Relaxed structures: Mo

Films of Mo with (001) faces were cut to different thicknesses. Each has the bulk's composition, and bare surfaces. The in-plane lattice was held at the bulk's, and all atoms relaxed.

The (001) surface of Mo (Im-3m), 4.7 Å film, relaxed in PBE (GPAW):
3
Lattice="3.1584 0 0 0 3.1584 0 0 0 16.1587" pbc="T T F"
Mo 1.579 1.579 6.622
Mo 0 0 8.079
Mo 1.579 1.579 9.536
